Relaxed structures: W3S4Te2

Sheets with different numbers of layers were taken from layered W3S4Te2, stacked as in the bulk. Each sheet stands free in vacuum, and its atoms and in-plane lattice relaxed.

W3S4Te2 (Cm), relaxed in rVV10:
{"group": "Cm", "cell": {"a": 13.388, "b": 3.342, "c": 10.22, "beta": 123.24}, "sites": [["S", "2a", 0.0521, 0.5, 0.8659], ["S", "2a", 0.1826, 0.5, 0.5765], ["S", "2a", 0.2192, 0, 0.1962], ["S", "2a", 0.3959, 0.5, 0.5325], ["Te", "2a", 0.3119, 0, 0.9062], ["Te", "2a", 0.4906, 0.5, 0.2593], ["W", "2a", 0.0035, 0, 0.9985], ["W", "2a", 0.179, 0.5, 0.3372], ["W", "2a", 0.3399, 0, 0.6589]]}

A sheet of W3S4Te2 (Cm), 1 layer, relaxed in r2SCAN+D3(BJ):
9
Lattice="3.2904 0 0 -1.6452 8.4885 0 0 0 16.5972" pbc="T T F"
S 1.645 4.601 6.53
S 0 7.453 6.636
S 0 1.765 6.658
W 0 3.711 8.085
W 1.645 6.452 8.094
W 1.645 0.836 8.168
S 1.645 4.606 9.6
Te 0 7.358 10.044
Te 0 1.866 10.061

A sheet of W3S4Te2 (Cm), 1 layer, relaxed in rVV10:
9
Lattice="3.3372 0 0 -1.6686 8.6023 0 0 0 16.5972" pbc="T T F"
S 1.669 4.662 6.502
S 0 1.788 6.635
S 0 7.554 6.611
W 0 3.761 8.08
W 1.669 6.539 8.089
W 1.669 0.846 8.168
S 1.669 4.668 9.618
Te 0 1.893 10.096
Te 0 7.454 10.077

A sheet of W3S4Te2 (Cm), 2 layers, relaxed in r2SCAN+D3(BJ):
18
Lattice="3.2892 0 0 -1.6446 8.4864 0 0 0 23.2378" pbc="T T F"
S 1.645 4.612 6.512
S 0 1.783 6.633
S 0 7.463 6.613
W 1.645 0.851 8.141
W 0 3.725 8.068
W 1.645 6.462 8.074
S 1.645 4.619 9.588
Te 0 1.876 10.034
Te 0 7.374 10.017
S 0 5.415 13.187
S 1.645 2.59 13.326
S 1.645 8.276 13.299
W 1.645 4.533 14.748
W 0 1.659 14.833
W 0 7.269 14.753
S 0 5.428 16.262
Te 1.645 2.688 16.726
Te 1.645 8.175 16.703

A sheet of W3S4Te2 (Cm), 2 layers, relaxed in rVV10:
18
Lattice="3.3394 0 0 -1.6697 8.608 0 0 0 23.2378" pbc="T T F"
S 1.67 4.674 6.471
S 0 1.805 6.597
S 0 7.568 6.574
W 0 3.777 8.049
W 1.67 0.86 8.127
W 1.67 6.551 8.054
S 1.67 4.683 9.592
Te 0 7.472 10.035
Te 0 1.904 10.055
S 0 5.494 13.172
S 1.67 2.63 13.317
S 1.67 8.398 13.289
W 0 1.685 14.848
W 1.67 4.602 14.758
W 0 7.375 14.762
S 0 5.509 16.294
Te 1.67 8.292 16.75
Te 1.67 2.731 16.774
